Computed properties of Ti4Nb4Mo4CoCu3 (P-43m)

Ti4Nb4Mo4CoCu3 was built from TiNbMoCo (F-43m) by replacing 75% of the Co by Cu in an ordered pattern.

Method
Structure relaxed by PBEsol in our DFT code. Also run on that structure: the hybrid HSE06 (our DFT code). Relaxed separately: the machine-learned potential MACE-MPA-0.

Computing times, on virtual CPUs of a shared AMD EPYC server
Method | k-points | One run
PBEsol (our DFT code) | 5×5×5 | 86 s on 1 CPU
r2SCAN (VASP) | 5×5×5 | not given
HSE06 (our DFT code) | 5×5×5 | 1.9 min on 16 CPUs
HISS (our DFT code) | 5×5×5 | 4.7 min on 16 CPUs
MACE-MPA-0 | n/a | under 1 s on 1 CPU
One run is the wall time to compute the 16-atom cell from scratch, at fixed geometry with those k-points, plus any analysis of its bands, orbitals and charges, which differs between methods.

HSE06 tends to make a metal's bands too wide and its moments too large, so a GGA is often nearer to measurement. The spins were started parallel, and another order may lie lower.

Structure
The crystal is cubic (P-43m). Its primitive cell in POSCAR format:
Ti4Nb4Mo4CoCu3
1.0
0 -6.2168 0
-6.2168 0 0
0 0 -6.2168
Ti Cu Co Nb Mo
4 3 1 4 4
Direct
0.0016 0.0016 0.9984
0.0016 0.4984 0.5016
0.4984 0.0016 0.5016
0.4984 0.4984 0.9984
0.75 0.75 0.75
0.75 0.25 0.25
0.25 0.75 0.25
0.25 0.25 0.75
0.4967 0.4967 0.5033
0.4967 0.0033 0.9967
0.0033 0.4967 0.9967
0.0033 0.0033 0.5033
0.25 0.25 0.25
0.25 0.75 0.75
0.75 0.25 0.75
0.75 0.75 0.25

Stability
At 0 K, PBEsol finds no imaginary vibration at the zone centre. Its PBEsol energy of mixing from TiNbMoCo and TiNbMoCu in the F-43m structure is +9 meV/atom.

Properties
Property | PBEsol | HSE06 | MACE-MPA-0
Formation energy (eV/atom) | −0.048 | n/a | −0.057
Spin moment per atom (μB) | 0.07 | 0.11 | n/a
Volume per atom (Å³) | 15.02 | n/a | 15.43
Bulk modulus (GPa) | n/a | n/a | 176

It has no band gap in PBEsol. It has none in HSE06 or HISS either.